Relaxed structures: Mg2Ru2Sn

Films of Mg2Ru2Sn with (100) faces were cut to different thicknesses. Each has the bulk's composition, and bare surfaces. Indices refer to the conventional cell of the ordered crystal (P4/mbm). The in-plane lattice was held at the bulk's, and all atoms relaxed.

Mg2Ru2Sn (P4/mbm), relaxed in PBEsol:
{"group": "P4/mbm", "cell": {"a": 6.576, "c": 4.156}, "sites": [["Mg", "4g", 0.1641, 0.6641, 0], ["Ru", "4h", 0.1314, 0.3686, 0.5], ["Sn", "2b", 0, 0, 0.5]]}

The (100) surface of Mg2Ru2Sn (P4/mbm), 6.6 Å film, relaxed in r2SCAN:
10
Lattice="6.586 0 0 0 4.2045 0 0 0 18.4465" pbc="T T F"
Mg 4.237 0 6.603
Ru 2.523 2.102 6.871
Sn 0.025 2.102 7.508
Ru 4.214 2.102 8.452
Mg 2.172 0 8.695
Mg 5.465 0 9.752
Ru 0.921 2.102 9.994
Sn 3.318 2.102 10.939
Ru 5.816 2.102 11.576
Mg 0.944 0 11.843

The (100) surface of Mg2Ru2Sn (P4/mbm), 6.6 Å film, relaxed in PBEsol:
10
Lattice="6.5758 0 0 0 4.1564 0 0 0 18.4465" pbc="T T F"
Mg 4.237 0 6.6
Ru 2.508 2.078 6.89
Sn 0.018 2.078 7.493
Ru 4.211 2.078 8.474
Mg 2.178 0 8.696
Mg 5.466 0 9.75
Ru 0.923 2.078 9.972
Sn 3.306 2.078 10.953
Ru 5.796 2.078 11.557
Mg 0.949 0 11.847

The (100) surface of Mg2Ru2Sn (P4/mbm), 9.9 Å film, relaxed in r2SCAN:
15
Lattice="6.586 0 0 0 4.2045 0 0 0 21.7343" pbc="T T F"
Mg 4.227 0 6.635
Ru 2.513 2.102 6.866
Sn 0.024 2.102 7.51
Ru 4.226 2.102 8.452
Mg 2.124 0 8.677
Mg 5.528 0 9.762
Ru 0.844 2.102 10.018
Sn 3.293 2.102 10.867
Ru 5.742 2.102 11.716
Mg 1.058 0 11.972
Mg 4.462 0 13.057
Ru 2.36 2.102 13.283
Sn 6.562 2.102 14.224
Ru 4.073 2.102 14.868
Mg 2.359 0 15.099

The (100) surface of Mg2Ru2Sn (P4/mbm), 9.9 Å film, relaxed in PBEsol:
15
Lattice="6.5758 0 0 0 4.1564 0 0 0 21.7343" pbc="T T F"
Mg 4.242 0 6.63
Ru 2.509 2.078 6.884
Sn 0.028 2.078 7.499
Ru 4.236 2.078 8.469
Mg 2.138 0 8.685
Mg 5.527 0 9.772
Ru 0.845 2.078 10.005
Sn 3.288 2.078 10.867
Ru 5.73 2.078 11.729
Mg 1.049 0 11.962
Mg 4.438 0 13.05
Ru 2.34 2.078 13.265
Sn 6.547 2.078 14.236
Ru 4.066 2.078 14.85
Mg 2.334 0 15.105

The (100) surface of Mg2Ru2Sn (P4/mbm), 13.2 Å film, relaxed in r2SCAN:
20
Lattice="6.586 0 0 0 4.2045 0 0 0 25.0221" pbc="T T F"
Mg 4.227 0 6.63
Ru 2.502 2.102 6.851
Sn 0.013 2.102 7.512
Ru 4.205 2.102 8.454
Mg 2.13 0 8.668
Mg 5.536 0 9.76
Ru 0.874 2.102 9.994
Sn 3.296 2.102 10.888
Ru 5.747 2.102 11.688
Mg 1.107 0 11.959
Mg 4.4 0 13.063
Ru 2.454 2.102 13.334
Sn 0.003 2.102 14.134
Ru 4.167 2.102 15.028
Mg 2.243 0 15.262
Mg 5.423 0 16.354
Ru 0.912 2.102 16.568
Sn 3.306 2.102 17.51
Ru 5.795 2.102 18.171
Mg 0.934 0 18.393

The (100) surface of Mg2Ru2Sn (P4/mbm), 13.2 Å film, relaxed in PBEsol:
20
Lattice="6.5758 0 0 0 4.1564 0 0 0 25.0221" pbc="T T F"
Mg 4.23 0 6.623
Ru 2.49 2.078 6.864
Sn 0.011 2.078 7.511
Ru 4.202 2.078 8.472
Mg 2.139 0 8.675
Mg 5.53 0 9.769
Ru 0.875 2.078 9.986
Sn 3.284 2.078 10.895
Ru 5.731 2.078 11.689
Mg 1.097 0 11.955
Mg 4.385 0 13.067
Ru 2.443 2.078 13.334
Sn 6.572 2.078 14.127
Ru 4.163 2.078 15.036
Mg 2.242 0 15.253
Mg 5.427 0 16.347
Ru 0.914 2.078 16.55
Sn 3.299 2.078 17.511
Ru 5.778 2.078 18.158
Mg 0.942 0 18.399
